Magnetic moments of Ca4MoCr3O12 (P1)

The starting structure is that of Sr4MoFe3O12 (Im-3m), with Fe replaced by Cr, and Sr replaced by Ca.

Method
VASP relaxed the atoms and the lattice in PBE+U, with PBE PAW potentials (O, Ca_pv, Cr_pv, Mo_pv), a 520 eV cutoff, Gaussian smearing of 0.05 eV, U = 3.7 eV on Cr d, U = 4.38 eV on Mo d and 4×4×4 k-points along the computed cell's own vectors. r2SCAN was run once at that geometry, with no U, from the same starting spins. Its potential for Cr has the 3p shell in the core. The spins are collinear and spin–orbit coupling is left out, so no moment has an orbital part. An atom's moment is the part within a sphere round it, so the atoms' moments needn't add up to the cell's. In a test, such moments on V to Ni lay typically 0.2 to 0.4 μB from measured ordered moments. In a test, a search of spin orders like the one below ended with antiparallel spins for three in four known antiferromagnets, and with parallel ones for seven in eight ferromagnets.

Computing times, on virtual CPUs of a shared Intel Xeon server
Method | k-points | Work | Runs | Total CPU time
PBE+U (VASP) | 4×4×4 | 1 cell of 20 atoms, relaxed | 41 | 21 h
r2SCAN (VASP) | 4×4×4 | 1 cell of 20 atoms, fixed geometry | 1 | 79 min
A total includes any relaxation, mostly from another method's geometry, and further runs for band edges, spin states, other properties or references, whose cells and meshes can differ.

The PBE+U formation energy is against the pure elements, each relaxed by the same method but with no U on Cr or Mo. It includes the fitted corrections of Wang et al. (2021) that the Materials Project uses: −0.687 eV for each O, −1.999 eV for each Cr and −3.202 eV for each Mo. In a test on known compounds, such values lay typically 0.05 eV per atom from measured enthalpies, and over 0.18 in one case of ten. It doesn't show whether the crystal is stable against other compounds.

Structure
The crystal is triclinic, P1 (No. 1), with a = 6.663 Å, b = 6.680 Å, c = 6.687 Å, α = 110.4°, β = 108.5°, γ = 109.4°. These and the sites are of the conventional cell, and the computed one has 20 atoms.

Element | Site | Position | Spin moment in PBE+U (μB) | Spin moment in r2SCAN (μB)
O | 1a | 0.2388, 0.2003, 0.9563 | −0.01 | −0.01
O | 1a | 0.7621, 0.8083, 0.0600 | −0.02 | −0.02
O | 1a | 0.2419, 0.8094, 0.5425 | 0.00 | 0.01
O | 1a | 0.7395, 0.1956, 0.4537 | 0.00 | 0.01
O | 1a | 0.2363, 0.5374, 0.8012 | 0.00 | 0.01
O | 1a | 0.7575, 0.0511, 0.8045 | −0.01 | 0.00
O | 1a | 0.2417, 0.9591, 0.2045 | −0.01 | 0.00
O | 1a | 0.7417, 0.4480, 0.2058 | 0.00 | 0.01
O | 1a | 0.4880, 0.7104, 0.3013 | −0.04 | −0.04
O | 1a | 0.0845, 0.2891, 0.2862 | 0.01 | 0.01
O | 1a | 0.4914, 0.2858, 0.6978 | −0.04 | −0.04
O | 1a | 0.9170, 0.7157, 0.7233 | 0.02 | 0.02
Ca | 1a | 0.0203, 0.5122, 0.0342 | 0.00 | 0.00
Ca | 1a | 0.4898, 0.9873, 0.9900 | 0.00 | 0.00
Ca | 1a | 0.0352, 0.0473, 0.5169 | 0.00 | 0.00
Ca | 1a | 0.5085, 0.4453, 0.4440 | 0.00 | 0.00
Cr | 1a | 0.5001, 0.5029, 0.0018 | 2.84 | 2.66
Cr | 1a | 0.4991, 0.9989, 0.5028 | 2.06 | 2.05
Cr | 1a | 0.0019, 0.5024, 0.5033 | −2.84 | −2.70
Mo | 1a | 0.9893, 0.9947, 0.9950 | 0.00 | 0.00

Results
Property | Method and value
Net spin moment of the 20-atom cell | PBE+U gives 2.00 μB, r2SCAN gives 2.01 μB
Formation energy | PBE+U gives −2.700 eV/atom
Volume | PBE+U gives 11.48 Å³ per atom

In PBE+U the state given has antiparallel spins that don't cancel, and a gap at the computed k-points. Its spins started with sizes of 4 μB on Cr. The crystal was first relaxed from a start with parallel spins, and one other pattern of signs was then tried at that geometry. That lay 43 meV per atom of Cr below the first state, so it was relaxed in its turn and was taken further. The first had parallel spins, with a net moment of 8.00 μB for this cell. An order that wasn't tried may lie lower. While the symmetry was kept, the lowest of these states had partly filled d levels and no gap. So it was relaxed again with no symmetry, which lets the d orbitals fill otherwise. That lowered it by 63 meV per atom, and gave the structure and values here. The orders weren't compared again. Any distortions of under 0.02 Å were then averaged out. The crystal started in the space group Im-3m and ended in P1. That change may belong to this one state at 0 K, and need not be seen in a sample.